Relaxed structures: Ga4Te3Se3

Hydrostatic pressure was applied to Ga4Te3Se3. The atoms and the lattice relaxed at each pressure.

Ga4Te3Se3 (P1), relaxed in r2SCAN (our DFT code):
10
Lattice="3.562 -6.1412 0.0074 3.4822 6.0955 0.0072 -2.1769 0.0138 6.7118" pbc="T T T"
Ga 3.613 -5.135 0.047
Ga 3.237 3.056 0.009
Te 2.321 -2.894 0.713
Se 5.775 -0.988 0.846
Se 2.247 1.097 0.896
Ga 2.176 -3.005 3.347
Ga 2.492 5.024 3.298
Te 4.484 0.851 4.139
Te 1.15 2.861 4.081
Se 1.17 -1.053 4.209

Ga4Te3Se3 (P1), relaxed in PBEsol+D3(BJ) (GPAW):
10
Lattice="3.4636 -5.9043 -0.0082 3.3782 5.8559 -0.0377 -2.1717 -0.0018 6.5299" pbc="T T T"
Ga 3.509 -4.893 0.026
Te 2.331 -2.604 0.646
Se 5.49 -0.931 0.73
Se 2.246 0.971 0.914
Ga 2.088 -2.906 3.228
Ga 2.364 4.785 3.175
Te 4.191 0.78 3.934
Te 1.13 2.57 3.896
Se 1.129 -0.963 4.193
Ga 1.006 2.939 6.483

Ga4Te3Se3 (P1), relaxed in HISS (our DFT code):
10
Lattice="3.5442 -6.1068 0.0072 3.4629 6.0603 0.008 -2.1648 0.0146 6.6784" pbc="T T T"
Ga 3.589 -5.11 0.043
Ga 3.22 3.032 0.008
Te 2.302 -2.895 0.713
Se 5.759 -0.991 0.846
Se 2.225 1.094 0.891
Ga 2.168 -2.983 3.329
Ga 2.477 4.999 3.28
Te 4.472 0.852 4.121
Te 1.141 2.859 4.067
Se 1.162 -1.047 4.181

Ga4Te3Se3 (P1), at 2 GPa, relaxed in r2SCAN (our DFT code):
10
Lattice="3.4975 -5.9988 0.0001 3.4205 5.955 -0.0126 -2.1637 0.0061 6.5973" pbc="T T T"
Ga 3.548 -5.011 0.04
Ga 3.194 2.974 -0.009
Te 2.312 -2.759 0.683
Se 5.616 -0.965 0.788
Se 2.241 1.011 0.885
Ga 2.424 4.901 3.225
Ga 2.124 -2.924 3.286
Te 4.331 0.829 4.027
Te 1.134 2.728 3.982
Se 1.144 -0.984 4.172

Ga4Te3Se3 (P1), at 2 GPa, relaxed in PBEsol (our DFT code):
10
Lattice="3.4592 -5.9012 -0.0074 3.3745 5.8531 -0.031 -2.1621 0.0013 6.5229" pbc="T T T"
Ga 3.509 -4.9 0.031
Te 2.323 -2.618 0.647
Se 5.496 -0.934 0.74
Se 2.238 0.977 0.911
Ga 2.087 -2.896 3.228
Ga 2.371 4.788 3.174
Te 4.2 0.784 3.941
Te 1.127 2.585 3.9
Se 1.127 -0.962 4.175
Ga 1.005 2.938 6.486

Ga4Te3Se3 (P1), at 2 GPa, relaxed in HSE06 (our DFT code):
10
Lattice="3.4991 -6.0016 0.0003 3.4218 5.9576 -0.0102 -2.1619 0.0073 6.6016" pbc="T T T"
Ga 3.548 -5.011 0.037
Te 2.311 -2.762 0.682
Se 5.621 -0.966 0.792
Se 2.237 1.018 0.894
Ga 2.428 4.902 3.228
Ga 2.128 -2.927 3.286
Te 4.336 0.829 4.032
Te 1.138 2.729 3.986
Se 1.147 -0.987 4.177
Ga 1.032 2.982 6.593

Ga4Te3Se3 (P1), at 2 GPa, relaxed in HISS (our DFT code):
10
Lattice="3.4825 -5.9706 -0.0016 3.4046 5.9263 -0.0107 -2.1537 0.0082 6.5718" pbc="T T T"
Ga 3.527 -4.993 0.035
Ga 3.18 2.951 -0.006
Te 2.295 -2.765 0.685
Se 5.604 -0.97 0.789
Se 2.221 1.007 0.879
Ga 2.411 4.885 3.212
Ga 2.119 -2.903 3.272
Te 4.323 0.834 4.013
Te 1.126 2.734 3.975
Se 1.137 -0.976 4.145

Ga4Te3Se3 (P1), at 4 GPa, relaxed in r2SCAN (our DFT code):
10
Lattice="3.4509 -5.8998 -0.0024 3.3734 5.8559 -0.0284 -2.1521 -0.0016 6.5044" pbc="T T T"
Ga 3.502 -4.922 0.037
Te 2.302 -2.666 0.662
Se 5.504 -0.947 0.746
Se 2.234 0.958 0.878
Ga 2.085 -2.874 3.238
Ga 2.376 4.811 3.166
Te 4.224 0.806 3.94
Te 1.12 2.634 3.901
Se 1.123 -0.947 4.145
Ga 1.008 2.918 6.481

Ga4Te3Se3 (P1), at 4 GPa, relaxed in PBEsol (our DFT code):
10
Lattice="3.4184 -5.8091 0.0019 3.3252 5.7563 -0.0644 -2.1573 -0.0211 6.4322" pbc="T T T"
Ga 3.472 -4.809 0.036
Te 2.315 -2.527 0.64
Se 5.395 -0.913 0.696
Se 2.24 0.931 0.886
Ga 2.319 4.686 3.102
Ga 2.038 -2.867 3.189
Te 4.089 0.74 3.849
Te 1.104 2.48 3.803
Se 1.1 -0.949 4.168
Ga 0.977 2.872 6.361

Ga4Te3Se3 (P1), at 4 GPa, relaxed in HSE06 (our DFT code):
10
Lattice="3.4503 -5.8951 -0.0023 3.3715 5.8505 -0.0291 -2.1519 -0.0017 6.505" pbc="T T T"
Ga 3.501 -4.914 0.034
Te 2.303 -2.659 0.66
Se 5.501 -0.947 0.745
Se 2.232 0.959 0.886
Ga 2.085 -2.873 3.236
Ga 2.375 4.804 3.165
Te 4.218 0.804 3.939
Te 1.122 2.625 3.899
Se 1.124 -0.946 4.15
Ga 1.007 2.915 6.479

Ga4Te3Se3 (P1), at 4 GPa, relaxed in HISS (our DFT code):
10
Lattice="3.4374 -5.8756 -0.005 3.3601 5.8318 -0.0263 -2.1441 0.001 6.4834" pbc="T T T"
Ga 3.482 -4.909 0.031
Ga 3.147 2.899 -0.019
Te 2.286 -2.675 0.664
Se 5.494 -0.954 0.747
Se 2.216 0.953 0.87
Ga 2.081 -2.853 3.228
Ga 2.365 4.8 3.155
Te 4.219 0.815 3.928
Te 1.113 2.644 3.897
Se 1.118 -0.937 4.119

Ga4Te3Se3 (P1), at 6 GPa, relaxed in r2SCAN (our DFT code):
10
Lattice="3.4147 -5.8233 0.0009 3.3336 5.7774 -0.0474 -2.1435 -0.0135 6.4279" pbc="T T T"
Ga 3.468 -4.849 0.038
Te 2.294 -2.595 0.651
Se 5.419 -0.931 0.712
Se 2.23 0.923 0.867
Ga 2.336 4.733 3.112
Ga 2.049 -2.844 3.202
Te 1.105 2.556 3.828
Te 4.138 0.779 3.869
Se 1.104 -0.929 4.129
Ga 0.988 2.868 6.385

Ga4Te3Se3 (P1), at 6 GPa, relaxed in PBEsol (our DFT code):
10
Lattice="3.3941 -5.7379 0.0308 3.2784 5.6724 -0.1218 -2.1626 -0.0651 6.3618" pbc="T T T"
Ga 3.45 -4.729 0.054
Te 2.311 -2.457 0.659
Se 5.327 -0.899 0.659
Se 2.245 0.903 0.838
Ga 2.27 4.58 3.02
Ga 1.989 -2.869 3.174
Te 1.073 2.372 3.697
Te 3.989 0.669 3.764
Se 1.066 -0.972 4.192
Ga 0.947 2.798 6.232

Ga4Te3Se3 (P1), at 6 GPa, relaxed in HSE06 (our DFT code):
10
Lattice="3.4122 -5.8152 -0.0004 3.3305 5.769 -0.0469 -2.1426 -0.0123 6.4239" pbc="T T T"
Ga 3.465 -4.84 0.036
Te 2.295 -2.583 0.646
Se 5.409 -0.93 0.709
Se 2.228 0.92 0.877
Ga 2.333 4.724 3.11
Ga 2.049 -2.839 3.197
Te 1.107 2.543 3.823
Te 4.128 0.778 3.864
Se 1.106 -0.923 4.131
Ga 0.986 2.864 6.38

Ga4Te3Se3 (P1), at 6 GPa, relaxed in HISS (our DFT code):
10
Lattice="3.4011 -5.8029 -0.0041 3.3227 5.7585 -0.0398 -2.1334 -0.0069 6.408" pbc="T T T"
Ga 3.448 -4.843 0.032
Te 2.279 -2.608 0.649
Se 5.408 -0.94 0.714
Se 2.211 0.916 0.865
Ga 2.327 4.73 3.106
Ga 2.049 -2.819 3.192
Te 1.101 2.573 3.829
Te 4.138 0.795 3.861
Se 1.101 -0.912 4.098
Ga 0.986 2.853 6.376

Ga4Te3Se3 (P1), at 8 GPa, relaxed in r2SCAN (our DFT code) (doubtful: two programs disagree under PBEsol):
10
Lattice="3.3845 -5.7603 0.0063 3.2987 5.7119 -0.0639 -2.1342 -0.0255 6.3606" pbc="T T T"
Ga 3.441 -4.788 0.043
Te 2.285 -2.538 0.643
Se 5.348 -0.917 0.686
Se 2.226 0.896 0.858
Ga 2.303 4.666 3.064
Ga 2.019 -2.822 3.172
Te 4.067 0.753 3.81
Te 1.091 2.489 3.762
Se 1.088 -0.917 4.115
Ga 0.971 2.826 6.3

Ga4Te3Se3 (P1), at 8 GPa, relaxed in PBEsol (our DFT code) (doubtful: two programs disagree under PBEsol):
10
Lattice="3.4477 -5.65 0.177 3.1713 5.493 -0.4186 -2.2904 -0.2817 6.3704" pbc="T T T"
Ga 3.466 -4.575 0.128
Se 5.338 -0.921 0.583
Se 2.245 0.918 0.621
Te 2.323 -2.35 0.825
Ga 2.149 4.27 2.784
Ga 1.873 -3.031 3.251
Te 0.937 2.05 3.434
Te 3.777 0.336 3.566
Se 0.955 -1.218 4.436
Ga 0.796 2.544 5.935

Ga4Te3Se3 (P1), at 8 GPa, relaxed in HSE06 (our DFT code):
10
Lattice="3.3818 -5.751 0.0051 3.2948 5.702 -0.0654 -2.1349 -0.0254 6.3545" pbc="T T T"
Ga 3.438 -4.778 0.041
Te 2.287 -2.524 0.637
Se 5.336 -0.916 0.679
Se 2.226 0.892 0.866
Ga 2.299 4.655 3.06
Ga 2.016 -2.817 3.167
Te 4.054 0.75 3.801
Te 1.092 2.475 3.754
Se 1.089 -0.911 4.116
Ga 0.968 2.82 6.291

Ga4Te3Se3 (P1), at 8 GPa, relaxed in HISS (our DFT code):
10
Lattice="3.3716 -5.7423 -0.0002 3.2903 5.6965 -0.0544 -2.1247 -0.0174 6.3436" pbc="T T T"
Ga 3.423 -4.786 0.036
Te 2.27 -2.553 0.64
Se 5.339 -0.926 0.687
Se 2.209 0.889 0.858
Ga 2.296 4.668 3.061
Ga 2.02 -2.796 3.162
Te 4.07 0.773 3.805
Te 1.089 2.511 3.768
Se 1.086 -0.899 4.084
Ga 0.97 2.813 6.296
